Crystal record: ZnHgSb (P63mc)

ZnHgSb was derived from MgAuSb (P63mc) by replacing Mg by Zn, then replacing Au by Hg.

VASP relaxed the cell in PBEsol, with PBE PAW potentials (Zn, Sb, Hg), a 450 eV cutoff, Gaussian smearing of 0.1 eV. A copy was also relaxed with the machine-learned potential SevenNet-0.

Computing times, on virtual CPUs of a shared Intel Xeon server
Method | k-points | One run
PBEsol (VASP) | 9×9×4 | not given
r2SCAN (GPAW) | 9×9×4 | 6.8 min on 8 CPUs
rMS-RPBEl (VASP) | 9×9×4 | not given
HSE06 (VASP) | 8×8×4 | not given
SevenNet-0 | n/a | under 1 s on 1 CPU
One run is the wall time to compute the 6-atom cell from scratch, at fixed geometry with those k-points, plus any analysis of its bands, orbitals and charges, which differs between methods. HSE06 (VASP) takes its exact exchange from every second k-point along each axis.

The cell's proportions changed by 24% as it relaxed. A machine-learned potential finds that this structure, once disturbed, distorts and gains at least 97 meV per atom. The density of states is a broadened average over interpolated bands, and can be 20% or more from the value at the Fermi level itself.

The crystal is hexagonal (P63mc). Its primitive cell in extended XYZ format, in Å:
6
Lattice="-2.0775 3.5984 0 -2.0775 -3.5984 0 0 0 9.4995" pbc="T T T"
Zn 0 0 9.067
Zn 0 0 4.318
Sb -2.078 -1.199 7.669
Sb -2.078 1.199 2.919
Hg -2.078 -1.199 1.158
Hg -2.078 1.199 5.908

Method | Formation energy (eV/atom) | Volume per atom (Å³) | Density of states at E_F (states/eV per atom)
PBEsol | 0.149 | 23.67 | 0.45
SevenNet-0 | 0.077 | 25.71 | n/a

It has no band gap in PBEsol. It has none in HSE06 either. With 12×12×6 k-points in place of 9×9×4, PBEsol gives a density of states at E_F of 0.49 states/eV per atom.

At 0 K, SevenNet-0 finds a vibration that is very soft or unstable. In PBEsol it is unstable against its elements.